Relaxed structures: ZrTa2C3

The amount of W in ZrTa2C3 was varied, by putting it in place of one Ta atom (site 2 of 2) in cells of 24 and 12 atoms. In each cell the atoms and the lattice relaxed.

W substituting for Ta (site 2 of 2) in ZrTa2C3 (C2/m), 12.5% W, relaxed in PBEsol (GPAW):
24
Lattice="3.1814 -1.8319 5.1921 3.182 1.8327 -5.1922 -1.5899 8.2684 0.003" pbc="T T T"
Ta 3.182 5.526 -3.873
Zr 1.591 8.24 -3.908
C 3.185 3.702 -2.623
C 1.6 6.406 -2.559
C 3.183 9.171 -2.586
Zr 3.184 1.854 -1.28
Ta 1.597 4.592 -1.315
Ta -0.001 7.348 -1.302
W 3.182 7.357 -1.316
C 0.001 5.476 -0.054
C 3.183 5.486 -0.064
C 1.603 8.261 -0.007
C 4.763 8.261 -0.007
C 1.593 2.795 0.064
C 4.77 2.796 0.062
Ta 1.589 0.905 1.313
Ta 4.776 0.915 1.304
Ta 3.183 3.691 1.318
Zr 1.593 6.408 1.282
C 3.18 1.874 2.567
C 1.582 4.574 2.633
C 3.182 7.349 2.598
Zr 3.18 0.023 3.912
Ta 1.586 2.757 3.884

W substituting for Ta (site 2 of 2) in ZrTa2C3 (C2/m), 25% W, relaxed in PBEsol (GPAW):
12
Lattice="-3.177 0 0 0 -1.8261 5.1803 1.5885 8.2424 0.0036" pbc="T T T"
C -1.589 2.785 0.065
Ta -1.589 0.899 1.313
Ta 0 3.692 1.318
Zr -1.589 6.388 1.277
C 0 1.866 2.561
C -1.589 4.57 2.635
C 0 7.315 2.599
Zr 0 0.012 3.907
Ta -1.589 2.758 3.87
W 0 5.499 3.868
C 0 3.644 5.121
C -1.589 6.4 5.162
